Relaxed structures: Mg2HgZn5S8

In Mg2HgZn5S8, one S atom in 24 (site 3 of 8) was replaced by P, Br or Sb. All runs used one cell of 48 atoms, in which the atoms and the lattice relaxed.

Mg2HgZn5S8 (P3m1), relaxed in r2SCAN:
{"group": "P3m1", "cell": {"a": 3.891, "c": 25.701}, "sites": [["Hg", "1a", 0, 0, 0.1196], ["Mg", "1b", "1/3", "2/3", 0.2597], ["Mg", "1b", "1/3", "2/3", 0.8682], ["S", "1a", 0, 0, 0.0217], ["S", "1a", 0, 0, 0.2937], ["S", "1a", 0, 0, 0.6525], ["S", "1b", "1/3", "2/3", 0.1646], ["S", "1b", "1/3", "2/3", 0.5329], ["S", "1b", "1/3", "2/3", 0.7729], ["S", "1c", "2/3", "1/3", 0.4134], ["S", "1c", "2/3", "1/3", 0.9022], ["Zn", "1a", 0, 0, 0.3844], ["Zn", "1a", 0, 0, 0.7432], ["Zn", "1b", "1/3", "2/3", 0.6236], ["Zn", "1c", "2/3", "1/3", 0.504], ["Zn", "1c", "2/3", "1/3", 0.993]]}

Mg2HgZn5S8 (P3m1), relaxed in PBEsol:
{"group": "P3m1", "cell": {"a": 3.869, "c": 25.57}, "sites": [["Hg", "1a", 0, 0, 0.8805], ["Mg", "1c", "2/3", "1/3", 0.132], ["Mg", "1c", "2/3", "1/3", 0.7406], ["S", "1a", 0, 0, 0.3478], ["S", "1a", 0, 0, 0.7058], ["S", "1a", 0, 0, 0.978], ["S", "1b", "1/3", "2/3", 0.0972], ["S", "1b", "1/3", "2/3", 0.5865], ["S", "1c", "2/3", "1/3", 0.2276], ["S", "1c", "2/3", "1/3", 0.4671], ["S", "1c", "2/3", "1/3", 0.8361], ["Zn", "1a", 0, 0, 0.2571], ["Zn", "1a", 0, 0, 0.6153], ["Zn", "1b", "1/3", "2/3", 0.0065], ["Zn", "1b", "1/3", "2/3", 0.4958], ["Zn", "1c", "2/3", "1/3", 0.3765]]}

Mg2HgZn5S8 (P3m1), relaxed in r2SCAN+D3(BJ):
{"group": "P3m1", "cell": {"a": 3.869, "c": 25.586}, "sites": [["Hg", "1a", 0, 0, 0.1194], ["Mg", "1b", "1/3", "2/3", 0.2597], ["Mg", "1b", "1/3", "2/3", 0.868], ["S", "1a", 0, 0, 0.0216], ["S", "1a", 0, 0, 0.2938], ["S", "1a", 0, 0, 0.6525], ["S", "1b", "1/3", "2/3", 0.1648], ["S", "1b", "1/3", "2/3", 0.533], ["S", "1b", "1/3", "2/3", 0.7729], ["S", "1c", "2/3", "1/3", 0.4135], ["S", "1c", "2/3", "1/3", 0.9022], ["Zn", "1a", 0, 0, 0.3845], ["Zn", "1a", 0, 0, 0.7432], ["Zn", "1b", "1/3", "2/3", 0.6236], ["Zn", "1c", "2/3", "1/3", 0.5041], ["Zn", "1c", "2/3", "1/3", 0.9929]]}

P substituting for S (site 3 of 8) in Mg2HgZn5S8 (P3m1), 1 in 24, spin-polarized, relaxed in r2SCAN:
{"group": "P31m", "cell": {"a": 6.727, "c": 25.823}, "sites": [["Hg", "3c", 0, 0.3329, 0.8806], ["Mg", "1a", 0, 0, 0.1293], ["Mg", "1a", 0, 0, 0.7394], ["Mg", "2b", "1/3", "2/3", 0.133], ["Mg", "2b", "1/3", "2/3", 0.7396], ["P", "1a", 0, 0, 0.2252], ["S", "1a", 0, 0, 0.4675], ["S", "1a", 0, 0, 0.8346], ["S", "2b", "1/3", "2/3", 0.2284], ["S", "2b", "1/3", "2/3", 0.468], ["S", "2b", "1/3", "2/3", 0.8349], ["S", "3c", 0, 0.3321, 0.9772], ["S", "3c", 0, 0.3335, 0.7061], ["S", "3c", 0, 0.3348, 0.3487], ["S", "3c", 0, 0.6628, 0.0963], ["S", "3c", 0, 0.6668, 0.5869], ["Zn", "1a", 0, 0, 0.3766], ["Zn", "2b", "1/3", "2/3", 0.3773], ["Zn", "3c", 0, 0.3243, 0.2577], ["Zn", "3c", 0, 0.3335, 0.6154], ["Zn", "3c", 0, 0.6646, 0.007], ["Zn", "3c", 0, 0.6671, 0.4962]]}

P substituting for S (site 3 of 8) in Mg2HgZn5S8 (P3m1), 1 in 24, spin-polarized, relaxed in PBEsol:
{"group": "P31m", "cell": {"a": 6.687, "c": 25.694}, "sites": [["Hg", "3c", 0, 0.3328, 0.8806], ["Mg", "1a", 0, 0, 0.1294], ["Mg", "1a", 0, 0, 0.7397], ["Mg", "2b", "1/3", "2/3", 0.1334], ["Mg", "2b", "1/3", "2/3", 0.74], ["P", "1a", 0, 0, 0.2256], ["S", "1a", 0, 0, 0.4675], ["S", "1a", 0, 0, 0.8353], ["S", "2b", "1/3", "2/3", 0.2291], ["S", "2b", "1/3", "2/3", 0.468], ["S", "2b", "1/3", "2/3", 0.8356], ["S", "3c", 0, 0.3319, 0.9769], ["S", "3c", 0, 0.3336, 0.7056], ["S", "3c", 0, 0.3348, 0.3489], ["S", "3c", 0, 0.6624, 0.0958], ["S", "3c", 0, 0.6668, 0.5867], ["Zn", "1a", 0, 0, 0.3766], ["Zn", "2b", "1/3", "2/3", 0.3774], ["Zn", "3c", 0, 0.3249, 0.2579], ["Zn", "3c", 0, 0.3335, 0.615], ["Zn", "3c", 0, 0.6645, 0.0065], ["Zn", "3c", 0, 0.6671, 0.4961]]}

P substituting for S (site 3 of 8) in Mg2HgZn5S8 (P3m1), 1 in 24, spin-polarized, relaxed in r2SCAN+D3(BJ):
{"group": "P31m", "cell": {"a": 6.689, "c": 25.704}, "sites": [["Hg", "3c", 0, 0.3329, 0.8808], ["Mg", "1a", 0, 0, 0.1294], ["Mg", "1a", 0, 0, 0.7394], ["Mg", "2b", "1/3", "2/3", 0.1333], ["Mg", "2b", "1/3", "2/3", 0.7396], ["P", "1a", 0, 0, 0.2252], ["S", "1a", 0, 0, 0.4674], ["S", "1a", 0, 0, 0.8344], ["S", "2b", "1/3", "2/3", 0.2285], ["S", "2b", "1/3", "2/3", 0.4679], ["S", "2b", "1/3", "2/3", 0.8347], ["S", "3c", 0, 0.332, 0.9773], ["S", "3c", 0, 0.3335, 0.7059], ["S", "3c", 0, 0.3349, 0.3487], ["S", "3c", 0, 0.6626, 0.0964], ["S", "3c", 0, 0.6668, 0.5868], ["Zn", "1a", 0, 0, 0.3765], ["Zn", "2b", "1/3", "2/3", 0.3773], ["Zn", "3c", 0, 0.3245, 0.2577], ["Zn", "3c", 0, 0.3335, 0.6153], ["Zn", "3c", 0, 0.6645, 0.0071], ["Zn", "3c", 0, 0.6671, 0.4961]]}

Br substituting for S (site 3 of 8) in Mg2HgZn5S8 (P3m1), 1 in 24, relaxed in r2SCAN:
{"group": "P31m", "cell": {"a": 6.799, "c": 25.837}, "sites": [["Br", "1a", 0, 0, 0.226], ["Hg", "3c", 0, 0.3331, 0.8781], ["Mg", "1a", 0, 0, 0.1221], ["Mg", "1a", 0, 0, 0.74], ["Mg", "2b", "1/3", "2/3", 0.1287], ["Mg", "2b", "1/3", "2/3", 0.7401], ["S", "1a", 0, 0, 0.4678], ["S", "1a", 0, 0, 0.8342], ["S", "2b", "1/3", "2/3", 0.2259], ["S", "2b", "1/3", "2/3", 0.4693], ["S", "2b", "1/3", "2/3", 0.8344], ["S", "3c", 0, 0.3324, 0.9775], ["S", "3c", 0, 0.3335, 0.7062], ["S", "3c", 0, 0.3354, 0.3498], ["S", "3c", 0, 0.6635, 0.0966], ["S", "3c", 0, 0.6671, 0.5875], ["Zn", "1a", 0, 0, 0.378], ["Zn", "2b", "1/3", "2/3", 0.3801], ["Zn", "3c", 0, 0.3336, 0.6166], ["Zn", "3c", 0, 0.3761, 0.2617], ["Zn", "3c", 0, 0.6651, 0.0035], ["Zn", "3c", 0, 0.6676, 0.498]]}

Br substituting for S (site 3 of 8) in Mg2HgZn5S8 (P3m1), 1 in 24, relaxed in PBEsol:
{"group": "P31m", "cell": {"a": 6.76, "c": 25.69}, "sites": [["Br", "1a", 0, 0, 0.2266], ["Hg", "3c", 0, 0.333, 0.8782], ["Mg", "1a", 0, 0, 0.1222], ["Mg", "1a", 0, 0, 0.7403], ["Mg", "2b", "1/3", "2/3", 0.129], ["Mg", "2b", "1/3", "2/3", 0.7405], ["S", "1a", 0, 0, 0.4681], ["S", "1a", 0, 0, 0.8351], ["S", "2b", "1/3", "2/3", 0.2263], ["S", "2b", "1/3", "2/3", 0.4696], ["S", "2b", "1/3", "2/3", 0.8354], ["S", "3c", 0, 0.3324, 0.9767], ["S", "3c", 0, 0.3336, 0.706], ["S", "3c", 0, 0.3353, 0.3503], ["S", "3c", 0, 0.663, 0.0955], ["S", "3c", 0, 0.6671, 0.5876], ["Zn", "1a", 0, 0, 0.3781], ["Zn", "2b", "1/3", "2/3", 0.3802], ["Zn", "3c", 0, 0.3336, 0.6162], ["Zn", "3c", 0, 0.3738, 0.2618], ["Zn", "3c", 0, 0.6651, 0.0029], ["Zn", "3c", 0, 0.6676, 0.4978]]}

Br substituting for S (site 3 of 8) in Mg2HgZn5S8 (P3m1), 1 in 24, relaxed in r2SCAN+D3(BJ):
{"group": "P31m", "cell": {"a": 6.76, "c": 25.713}, "sites": [["Br", "1a", 0, 0, 0.2261], ["Hg", "3c", 0, 0.333, 0.8785], ["Mg", "1a", 0, 0, 0.1226], ["Mg", "1a", 0, 0, 0.7399], ["Mg", "2b", "1/3", "2/3", 0.1289], ["Mg", "2b", "1/3", "2/3", 0.7401], ["S", "1a", 0, 0, 0.4677], ["S", "1a", 0, 0, 0.8341], ["S", "2b", "1/3", "2/3", 0.2257], ["S", "2b", "1/3", "2/3", 0.4693], ["S", "2b", "1/3", "2/3", 0.8343], ["S", "3c", 0, 0.3324, 0.9776], ["S", "3c", 0, 0.3335, 0.7061], ["S", "3c", 0, 0.3352, 0.3497], ["S", "3c", 0, 0.6635, 0.0967], ["S", "3c", 0, 0.6671, 0.5874], ["Zn", "1a", 0, 0, 0.3778], ["Zn", "2b", "1/3", "2/3", 0.38], ["Zn", "3c", 0, 0.3336, 0.6164], ["Zn", "3c", 0, 0.375, 0.2615], ["Zn", "3c", 0, 0.6652, 0.0036], ["Zn", "3c", 0, 0.6677, 0.4978]]}

Br substituting for S (site 3 of 8) in Mg2HgZn5S8 (P3m1), 1 in 24, relaxed in HSE06:
{"group": "P31m", "cell": {"a": 6.838, "c": 25.882}, "sites": [["Br", "1a", 0, 0, 0.225], ["Hg", "3c", 0, 0.3331, 0.8772], ["Mg", "1a", 0, 0, 0.121], ["Mg", "1a", 0, 0, 0.7409], ["Mg", "2b", "1/3", "2/3", 0.1279], ["Mg", "2b", "1/3", "2/3", 0.7411], ["S", "1a", 0, 0, 0.468], ["S", "1a", 0, 0, 0.8352], ["S", "2b", "1/3", "2/3", 0.2251], ["S", "2b", "1/3", "2/3", 0.4696], ["S", "2b", "1/3", "2/3", 0.8354], ["S", "3c", 0, 0.3324, 0.9764], ["S", "3c", 0, 0.3335, 0.7077], ["S", "3c", 0, 0.3356, 0.3495], ["S", "3c", 0, 0.6635, 0.0963], ["S", "3c", 0, 0.6671, 0.5884], ["Zn", "1a", 0, 0, 0.3777], ["Zn", "2b", "1/3", "2/3", 0.38], ["Zn", "3c", 0, 0.3336, 0.6177], ["Zn", "3c", 0, 0.3755, 0.2608], ["Zn", "3c", 0, 0.665, 0.0027], ["Zn", "3c", 0, 0.6677, 0.4984]]}

Sb substituting for S (site 3 of 8) in Mg2HgZn5S8 (P3m1), 1 in 24, spin-polarized, relaxed in r2SCAN:
{"group": "P31m", "cell": {"a": 6.763, "c": 25.959}, "sites": [["Hg", "3c", 0, 0.3322, 0.8781], ["Mg", "1a", 0, 0, 0.117], ["Mg", "1a", 0, 0, 0.7394], ["Mg", "2b", "1/3", "2/3", 0.1313], ["Mg", "2b", "1/3", "2/3", 0.74], ["S", "1a", 0, 0, 0.4686], ["S", "1a", 0, 0, 0.8334], ["S", "2b", "1/3", "2/3", 0.2282], ["S", "2b", "1/3", "2/3", 0.4708], ["S", "2b", "1/3", "2/3", 0.8342], ["S", "3c", 0, 0.3298, 0.9751], ["S", "3c", 0, 0.3339, 0.7065], ["S", "3c", 0, 0.3381, 0.3519], ["S", "3c", 0, 0.6559, 0.0931], ["S", "3c", 0, 0.6673, 0.5882], ["Sb", "1a", 0, 0, 0.2221], ["Zn", "1a", 0, 0, 0.3781], ["Zn", "2b", "1/3", "2/3", 0.3814], ["Zn", "3c", 0, 0.3338, 0.6167], ["Zn", "3c", 0, 0.3524, 0.2622], ["Zn", "3c", 0, 0.6608, 0.0034], ["Zn", "3c", 0, 0.6683, 0.4984]]}

Sb substituting for S (site 3 of 8) in Mg2HgZn5S8 (P3m1), 1 in 24, spin-polarized, relaxed in PBEsol:
{"group": "P31m", "cell": {"a": 6.722, "c": 25.832}, "sites": [["Hg", "3c", 0, 0.332, 0.8783], ["Mg", "1a", 0, 0, 0.1166], ["Mg", "1a", 0, 0, 0.7395], ["Mg", "2b", "1/3", "2/3", 0.1319], ["Mg", "2b", "1/3", "2/3", 0.7403], ["S", "1a", 0, 0, 0.4686], ["S", "1a", 0, 0, 0.834], ["S", "2b", "1/3", "2/3", 0.229], ["S", "2b", "1/3", "2/3", 0.4708], ["S", "2b", "1/3", "2/3", 0.8349], ["S", "3c", 0, 0.3295, 0.9748], ["S", "3c", 0, 0.334, 0.706], ["S", "3c", 0, 0.3378, 0.3521], ["S", "3c", 0, 0.6547, 0.0926], ["S", "3c", 0, 0.6674, 0.588], ["Sb", "1a", 0, 0, 0.2219], ["Zn", "1a", 0, 0, 0.3781], ["Zn", "2b", "1/3", "2/3", 0.3814], ["Zn", "3c", 0, 0.3339, 0.6163], ["Zn", "3c", 0, 0.3519, 0.2625], ["Zn", "3c", 0, 0.6607, 0.003], ["Zn", "3c", 0, 0.6684, 0.4983]]}

Sb substituting for S (site 3 of 8) in Mg2HgZn5S8 (P3m1), 1 in 24, spin-polarized, relaxed in r2SCAN+D3(BJ):
{"group": "P31m", "cell": {"a": 6.724, "c": 25.842}, "sites": [["Hg", "3c", 0, 0.3321, 0.8784], ["Mg", "1a", 0, 0, 0.1169], ["Mg", "1a", 0, 0, 0.7393], ["Mg", "2b", "1/3", "2/3", 0.1317], ["Mg", "2b", "1/3", "2/3", 0.74], ["S", "1a", 0, 0, 0.4685], ["S", "1a", 0, 0, 0.8332], ["S", "2b", "1/3", "2/3", 0.2283], ["S", "2b", "1/3", "2/3", 0.4707], ["S", "2b", "1/3", "2/3", 0.834], ["S", "3c", 0, 0.3296, 0.9752], ["S", "3c", 0, 0.3339, 0.7063], ["S", "3c", 0, 0.338, 0.3519], ["S", "3c", 0, 0.6553, 0.0932], ["S", "3c", 0, 0.6674, 0.5881], ["Sb", "1a", 0, 0, 0.2218], ["Zn", "1a", 0, 0, 0.378], ["Zn", "2b", "1/3", "2/3", 0.3813], ["Zn", "3c", 0, 0.3339, 0.6166], ["Zn", "3c", 0, 0.3522, 0.2623], ["Zn", "3c", 0, 0.6606, 0.0035], ["Zn", "3c", 0, 0.6684, 0.4983]]}
